Relaxed structures: Ru10Pd2Ga11Pb

A second Pb atom was put on Ga sites at different distances from the first, in Pb-doped Ru5PdGa6. All runs used one cell of 24 atoms, in which the atoms and the lattice relaxed.

Ru10Pd2Ga11Pb (P1), relaxed in r2SCAN:
24
Lattice="-2.1446 -3.0412 -6.4259 2.1449 3.0418 -6.4263 4.2928 -6.0853 0.0002" pbc="T T T"
Ru 2.084 -3.016 -10.827
Pb 4.294 -4.58 -10.69
Ga 0 -1.504 -10.655
Ga 2.104 -4.505 -8.606
Ru -0.004 -3.039 -8.596
Ga 2.14 -1.563 -8.603
Ru 4.291 -3 -8.549
Ru 0.009 -0.026 -8.409
Pd 2.145 -6.021 -6.495
Ru 2.143 2.991 -6.475
Ga 0.002 -4.481 -6.436
Ga 4.291 -4.482 -6.424
Ru 2.15 -3.049 -6.427
Ga 0.037 -1.623 -6.436
Ga 4.256 -1.59 -6.432
Pd 2.147 -0.004 -6.431
Ru 0.063 0.024 -4.403
Ga 2.147 -4.51 -4.221
Ru 0.054 -3.078 -4.248
Ru 4.239 -3.075 -4.241
Ga 2.145 -1.563 -4.229
Ga 4.299 -4.607 -2.185
Ga 0.042 -1.502 -2.178
Ru 2.145 -3.043 -2.028

Ru10Pd2Ga11Pb (P1), relaxed in PBEsol:
24
Lattice="-2.1366 -3.0306 -6.4072 2.137 3.0316 -6.4079 4.2781 -6.0653 0.0003" pbc="T T T"
Ru 2.078 -3.002 -10.789
Pb 4.279 -4.564 -10.659
Ga 0 -1.496 -10.628
Ga 2.101 -4.493 -8.58
Ru -0.004 -3.027 -8.569
Ga 2.133 -1.554 -8.573
Ru 4.276 -2.99 -8.518
Ru 0.009 -0.027 -8.392
Pd 2.138 -6.003 -6.475
Ru 2.135 2.981 -6.457
Ga 0.003 -4.474 -6.42
Ga 4.276 -4.476 -6.406
Ru 2.143 -3.04 -6.409
Ga 0.034 -1.61 -6.414
Ga 4.244 -1.575 -6.409
Pd 2.139 -0.002 -6.411
Ru 0.063 0.026 -4.383
Ga 2.14 -4.507 -4.215
Ru 0.056 -3.07 -4.24
Ru 4.221 -3.064 -4.233
Ga 2.138 -1.553 -4.222
Ga 4.283 -4.587 -2.174
Ga 0.038 -1.501 -2.171
Ru 2.138 -3.035 -2.031

Ru5PdGa5Pb (C2), close pair, relaxed in r2SCAN:
{"group": "C2", "cell": {"a": 7.524, "b": 12.947, "c": 7.532, "beta": 109.61}, "sites": [["Ga", "4c", 0.1188, 0.831, 0.8722], ["Ga", "4c", 0.1201, 0.6722, 0.3793], ["Ga", "4c", 0.1245, 0.3315, 0.3841], ["Ga", "4c", 0.1295, 0.4991, 0.862], ["Ga", "4c", 0.135, 0.9988, 0.3732], ["Pb", "4c", 0.1251, 0.1688, 0.8755], ["Pd", "4c", 0.2452, 0.4948, 0.2561], ["Ru", "2a", 0, 0.3487, 0], ["Ru", "2a", 0, 0.6569, 0], ["Ru", "2a", 0, 0.9929, 0], ["Ru", "2b", 0, 0.1573, 0.5], ["Ru", "2b", 0, 0.4999, 0.5], ["Ru", "2b", 0, 0.8421, 0.5], ["Ru", "4c", 0.2395, 0.6694, 0.7382], ["Ru", "4c", 0.2466, 0.8355, 0.2531]]}

Ru5PdGa5Pb (C2), close pair, relaxed in PBEsol:
{"group": "C2", "cell": {"a": 7.496, "b": 12.905, "c": 7.503, "beta": 109.63}, "sites": [["Ga", "4c", 0.1197, 0.831, 0.3722], ["Ga", "4c", 0.121, 0.6716, 0.8783], ["Ga", "4c", 0.1243, 0.3317, 0.8834], ["Ga", "4c", 0.1292, 0.4994, 0.363], ["Ga", "4c", 0.1339, 0.9989, 0.8737], ["Pb", "4c", 0.1247, 0.1687, 0.3758], ["Pd", "4c", 0.2453, 0.4949, 0.7555], ["Ru", "2a", 0, 0.1576, 0], ["Ru", "2a", 0, 0.5001, 0], ["Ru", "2a", 0, 0.8416, 0], ["Ru", "2b", 0, 0.3484, 0.5], ["Ru", "2b", 0, 0.6573, 0.5], ["Ru", "2b", 0, 0.9927, 0.5], ["Ru", "4c", 0.2392, 0.6693, 0.2377], ["Ru", "4c", 0.2466, 0.8356, 0.753]]}

Ru5PdGa5Pb (P1), far pair, relaxed in r2SCAN:
24
Lattice="-2.1617 -3.0636 -6.4747 2.1443 3.0599 -6.4671 4.3894 -6.1824 0.004" pbc="T T T"
Ru 2.136 -3.065 -10.901
Pb 4.366 -4.653 -10.757
Ga 0.043 -1.547 -10.715
Ga 2.102 -4.537 -8.679
Ru 4.34 -3.014 -8.651
Ga 2.172 -1.598 -8.679
Ru 0.021 -3.08 -8.64
Ru 0.027 -0.103 -8.543
Pd 2.114 -6.161 -6.582
Pb 4.361 -4.615 -6.458
Ga 0.014 -4.525 -6.479
Ru 2.15 -3.05 -6.462
Ru -2.112 -3.046 -6.543
Ga 0.048 -1.65 -6.482
Ga 4.31 -1.61 -6.479
Pd 2.222 -0.068 -6.462
Ru 0.041 -3.109 -4.299
Ru 0.116 -0.041 -4.331
Ga 2.14 -4.527 -4.227
Ru 4.291 -3.111 -4.203
Ga 2.189 -1.602 -4.238
Ga 4.389 -4.696 -2.208
Ga 0.089 -1.538 -2.195
Ru 2.162 -3.077 -2.052

Ru5PdGa5Pb (P1), far pair, relaxed in PBEsol:
24
Lattice="-2.1548 -3.053 -6.454 2.14 3.053 -6.4491 4.3618 -6.1533 0.0049" pbc="T T T"
Ru 2.124 -3.046 -10.864
Pb 4.342 -4.629 -10.723
Ga 0.037 -1.536 -10.693
Ga 2.096 -4.52 -8.646
Ru 0.015 -3.064 -8.614
Ru 4.32 -2.996 -8.621
Ga 2.161 -1.582 -8.649
Ru 0.021 -0.1 -8.522
Pd 2.103 -6.134 -6.552
Ga 0.014 -4.516 -6.462
Ru -2.102 -3.039 -6.521
Ga 0.04 -1.627 -6.457
Ga 4.294 -1.593 -6.456
Pb 4.337 -4.59 -6.44
Ru 2.135 -3.028 -6.444
Pd 2.212 -0.061 -6.445
Ru 0.044 -3.099 -4.286
Ru 0.106 -0.034 -4.315
Ga 2.135 -4.524 -4.227
Ru 4.268 -3.092 -4.195
Ga 2.176 -1.586 -4.23
Ga 4.359 -4.665 -2.194
Ga 0.081 -1.536 -2.186
Ru 2.156 -3.067 -2.05
